Relaxed structures: AlBAs2

The amount of Si in AlBAs2 was varied, by putting it in place of one Al atom (site 1 of 2) in cells of 48 and 24 atoms. In each cell the atoms and the lattice relaxed.

AlBAs2 (P-4m2), relaxed in PBEsol (VASP):
{"group": "P-4m2", "cell": {"a": 3.651, "c": 16.141}, "sites": [["Al", "1b", 0.5, 0.5, 0], ["Al", "2e", 0, 0, 0.1908], ["As", "2g", 0, 0.5, 0.0955], ["As", "2g", 0, 0.5, 0.4293], ["As", "2g", 0, 0.5, 0.712], ["B", "1d", 0, 0, 0.5], ["B", "2f", 0.5, 0.5, 0.3584]]}

Si substituting for Al (site 1 of 2) in AlBAs2 (P-4m2), 8.33% Si, relaxed in PBEsol (VASP):
48
Lattice="0 -7.3006 0 7.3174 0 0 -3.6587 3.6503 16.024" pbc="T T T"
As 1.803 0 1.063
As 5.515 0 1.063
As 1.851 -3.65 1.152
As 5.466 -3.65 1.152
Al 1.808 -5.484 2.67
Al 5.509 -5.484 2.67
Al 1.808 -1.817 2.67
Al 5.509 -1.817 2.67
As 0 -5.481 4.213
As 3.659 -5.499 4.172
As 0 -1.82 4.213
As 3.659 -1.802 4.172
Al 0 -3.65 5.745
Al 3.659 -3.65 5.705
Al 3.659 0 5.743
Al 0 0 5.754
As 1.837 -3.65 7.293
As 5.48 -3.65 7.293
As 1.832 0 7.304
As 5.486 0 7.304
B -1.832 -1.826 8.432
B 1.832 -1.826 8.432
B -1.832 1.826 8.432
B 1.832 1.826 8.432
As 0 -1.827 9.567
As 3.659 -1.826 9.561
As 0 1.827 9.567
As 3.659 1.826 9.561
B 0 -3.65 10.693
B 3.659 -3.65 10.686
B 0 0 10.706
B 3.659 0 10.686
As -1.834 -3.65 11.809
As 1.834 -3.65 11.809
As -1.849 0 11.822
As 1.849 0 11.822
B -1.827 -1.839 12.946
B 1.827 -1.839 12.946
B -1.827 1.839 12.946
B 1.827 1.839 12.946
As 0 -1.814 14.056
As 3.659 -1.816 14.096
As 0 1.814 14.056
As 3.659 1.816 14.096
Al 0 -3.65 15.572
Si 3.659 -3.65 15.598
Al 0 0 15.626
Al 3.659 0 15.702

Si substituting for Al (site 1 of 2) in AlBAs2 (P-4m2), 16.7% Si, relaxed in PBEsol (VASP):
24
Lattice="3.6475 -3.6354 0 3.6475 3.6354 0 0 3.6354 16.0441" pbc="T T T"
As 1.78 0 1.09
As 5.515 0 1.09
Al 1.824 1.818 2.665
Al 5.471 1.818 2.665
As 3.648 -1.8 4.186
As 3.648 1.8 4.186
Al 3.648 3.635 5.722
Al 3.648 0 5.753
As 1.816 0 7.303
As 5.479 0 7.303
B 1.824 1.818 8.442
B 5.471 1.818 8.442
As 3.648 1.815 9.578
As 3.648 5.456 9.578
B 3.648 0 10.719
B 3.648 3.635 10.706
As 1.837 3.635 11.84
As 5.458 3.635 11.84
B 1.824 1.818 12.975
B 5.471 1.818 12.975
As 3.648 1.82 14.107
As 3.648 5.451 14.107
Si 3.648 0 15.626
Al 3.648 3.635 15.676
